Crystal record: Pt3Pb3STe5 (Cm)

Pt3Pb3STe5 was modelled from Sn3Ge3STe5 (Cm; itself made from GeTe by substitution) by replacing Ge by Pb, then replacing Sn by Pt.

We optimised the atoms and lattice with plane-wave r2SCAN in VASP, keeping the symmetry. For comparison we relaxed it with PBEsol (VASP) and the machine-learned potential PET-OMat-S.

Computing times, on virtual CPUs of a shared Intel Xeon server
Method | k-points | One run
r2SCAN (VASP) | 7×5×7 | not given
r2SCAN (GPAW) | 7×5×7 | 27 min on 8 CPUs
PBEsol (VASP) | 7×5×7 | not given
TASK (VASP) | 7×5×7 | not given
HSE06 (VASP) | 4×3×4 | not given
PET-OMat-S | n/a | under 1 s on 1 CPU
One run is the wall time to compute the 12-atom cell from scratch, at fixed geometry with those k-points, plus any analysis of its bands, orbitals and charges, which differs between methods.

An atom moved by 1.4 Å as the cell relaxed, so its bonds may not be those that it was built with. The cell's proportions changed by 32% as it relaxed. The formation energy's elemental references include the S8 molecule. The density of states is a broadened average over interpolated bands, and can be 20% or more from the value at the Fermi level itself.

The crystal is monoclinic (Cm). Its primitive cell in POSCAR format:
Pt3Pb3STe5
1.0
-3.9982 0 0
0 2.3607 8.5731
1.9991 7.8892 -8.542
S Pb Pt Te
1 3 3 5
Direct
0.8473 0.1712 0.6946
0.486 0.3443 0.9719
0.6981 0.9577 0.3962
0.8545 0.4979 0.709
0.9966 0.0809 0.9933
0.1753 0.4883 0.3506
0.3178 0.9795 0.6356
0.0989 0.6295 0.1979
0.5872 0.2077 0.1743
0.7612 0.7242 0.5225
0.2418 0.3275 0.4836
0.4143 0.9023 0.8285

Property | Method and value
Formation energy (eV/atom) | r2SCAN gives −0.270, PBEsol gives −0.202, PET-OMat-S gives −0.236
Volume per atom (Å³) | r2SCAN gives 29.25, PBEsol gives 27.74, PET-OMat-S gives 30.10
Density of states within 0.4 eV of E_F (states/eV per atom) | r2SCAN gives 0.32, PBEsol gives 0.36

It has no band gap in r2SCAN, and the states at the Fermi level are mainly Pt d and Te p.

At 0 K, PET-OMat-S finds almost no stiffness against one strain.